Relaxed structures: CrFe2Al

Films of CrFe2Al with (110) faces were cut to different thicknesses. Each has the bulk's composition, and bare surfaces. The in-plane lattice was held at the bulk's, and all atoms relaxed.

CrFe2Al (P4/mmm), spin-polarized, relaxed in PBEsol:
{"group": "P4/mmm", "cell": {"a": 2.763, "c": 5.716}, "sites": [["Al", "1d", 0.5, 0.5, 0.5], ["Cr", "1c", 0.5, 0.5, 0], ["Fe", "2g", 0, 0, 0.2415]]}

The (110) surface of CrFe2Al (P4/mmm), 3.9 Å film, spin-polarized, relaxed in PBEsol (doubtful):
8
Lattice="5.7168 0 0 0 3.9075 0 0 0 14.9543" pbc="T T F"
Al 2.858 0 6.216
Cr 0 0 6.375
Fe 1.295 1.954 6.667
Fe 4.421 1.954 6.667
Fe 1.295 0 8.287
Fe 4.421 0 8.287
Cr 0 1.954 8.579
Al 2.858 1.954 8.738

The (110) surface of CrFe2Al (P4/mmm), 5.9 Å film, spin-polarized, relaxed in PBEsol (doubtful):
12
Lattice="5.7168 0 0 0 3.9075 0 0 0 16.9086" pbc="T T F"
Al 2.858 0 6.258
Cr 0 0 6.488
Fe 1.316 1.954 6.591
Fe 4.401 1.954 6.591
Fe 1.336 0 8.454
Fe 4.381 0 8.454
Cr 0 1.954 8.454
Al 2.858 1.954 8.454
Fe 1.316 1.954 10.318
Fe 4.401 1.954 10.318
Cr 0 0 10.421
Al 2.858 0 10.651

The (110) surface of CrFe2Al (P4/mmm), 5.9 Å film, spin-polarized, relaxed in r2SCAN (doubtful):
12
Lattice="5.6944 0 0 0 3.9555 0 0 0 16.9086" pbc="T T F"
Cr 0 0 5.846
Al 2.847 0 6.071
Fe 1.459 1.978 6.532
Fe 4.236 1.978 6.532
Fe 1.409 0 8.454
Fe 4.285 0 8.454
Cr 0 1.978 8.454
Al 2.847 1.978 8.454
Fe 1.459 1.978 10.376
Fe 4.236 1.978 10.376
Al 2.847 0 10.838
Cr 0 0 11.063

The (110) surface of CrFe2Al (P4/mmm), 7.8 Å film, spin-polarized, relaxed in PBEsol (doubtful):
16
Lattice="5.7168 0 0 0 3.9075 0 0 0 18.863" pbc="T T F"
Al 2.858 0 6.261
Cr 0 0 6.449
Fe 1.317 1.954 6.592
Fe 4.4 1.954 6.592
Fe 1.33 0 8.426
Fe 4.387 0 8.426
Cr 0 1.954 8.408
Al 2.858 1.954 8.459
Al 2.858 0 10.404
Fe 1.33 1.954 10.437
Fe 4.387 1.954 10.437
Cr 0 0 10.455
Fe 1.317 0 12.271
Fe 4.4 0 12.271
Cr 0 1.954 12.414
Al 2.858 1.954 12.602

The (110) surface of CrFe2Al (P4/mmm), 7.8 Å film, spin-polarized, relaxed in r2SCAN (doubtful):
16
Lattice="5.6944 0 0 0 3.9555 0 0 0 18.863" pbc="T T F"
Cr 0 0 5.841
Al 2.847 0 5.938
Fe 1.368 1.978 6.493
Fe 4.327 1.978 6.493
Fe 1.32 0 8.153
Fe 4.375 0 8.153
Cr 0 1.978 8.493
Al 2.847 1.978 8.533
Al 2.847 0 10.33
Cr 0 0 10.37
Fe 1.32 1.978 10.71
Fe 4.375 1.978 10.71
Fe 1.368 0 12.37
Fe 4.327 0 12.37
Al 2.847 1.978 12.925
Cr 0 1.978 13.022
